Relaxed structures: In3Sn

In In3Sn, every In atom was replaced by Al, Hg or Pb. Each began in the structure of In3Sn, and the atoms and the lattice relaxed within its symmetry.

In3Sn (C2/m), relaxed in PBEsol:
{"group": "C2/m", "cell": {"a": 5.8, "b": 3.281, "c": 10.988, "beta": 97.92}, "sites": [["In", "2d", 0, 0.5, 0.5], ["In", "4i", 0.2441, 0.5, 0.2516], ["Sn", "2a", 0, 0, 0]]}

Hg3Sn (C2/m), held on the lattice of In3Sn, relaxed in PBEsol:
{"group": "C2/m", "cell": {"a": 5.8, "b": 3.281, "c": 10.988, "beta": 97.92}, "sites": [["Hg", "2d", 0, 0.5, 0.5], ["Hg", "4i", 0.0934, 0, 0.2688], ["Sn", "2a", 0, 0, 0]]}
